Relaxed structures: HgS

The crystal structure of HgS was changed from R3m to wurtzite, rocksalt, zinc blende or P42/mnm. The composition was held, and the atoms and the lattice relaxed within each structure's symmetry.

HgS (P63mc), relaxed in r2SCAN (VASP):
{"group": "P6_3mc", "cell": {"a": 4.201, "c": 6.854}, "sites": [["Hg", "2b", "1/3", "2/3", 0.9998], ["S", "2b", "1/3", "2/3", 0.3762]]}

HgS (P63mc), relaxed in AM05 (SIESTA):
{"group": "P6_3mc", "cell": {"a": 4.206, "c": 6.794}, "sites": [["Hg", "2b", "1/3", "2/3", 0.9981], ["S", "2b", "1/3", "2/3", 0.3779]]}

HgS (Fm-3m), unstable to distortion according to a learned potential, relaxed in r2SCAN (VASP):
{"group": "Fm-3m", "cell": {"a": 5.532}, "sites": [["Hg", "4a", 0, 0, 0], ["S", "4b", 0, 0, 0.5]]}

HgS (Fm-3m), unstable to distortion according to a learned potential, relaxed in AM05 (SIESTA):
{"group": "Fm-3m", "cell": {"a": 5.466}, "sites": [["Hg", "4a", 0, 0, 0], ["S", "4b", 0, 0, 0.5]]}

HgS (F-43m), relaxed in r2SCAN (VASP):
{"group": "F-43m", "cell": {"a": 5.938}, "sites": [["Hg", "4a", 0, 0, 0], ["S", "4d", 0.25, 0.25, 0.75]]}

HgS (P42/mnm), relaxed in r2SCAN (VASP):
{"group": "P4_2/mnm", "cell": {"a": 7.212, "c": 4.227}, "sites": [["Hg", "4f", 0.1866, 0.1866, 0], ["S", "4g", 0.1793, 0.8207, 0]]}

HgS (P42/mnm), relaxed in PBEsol (VASP):
{"group": "P4_2/mnm", "cell": {"a": 7.178, "c": 4.17}, "sites": [["Hg", "4f", 0.1861, 0.1861, 0], ["S", "4g", 0.1771, 0.8229, 0]]}

HgS (P42/mnm), relaxed in AM05 (SIESTA):
{"group": "P4_2/mnm", "cell": {"a": 7.175, "c": 4.232}, "sites": [["Hg", "4f", 0.1848, 0.1848, 0], ["S", "4g", 0.1796, 0.8204, 0]]}
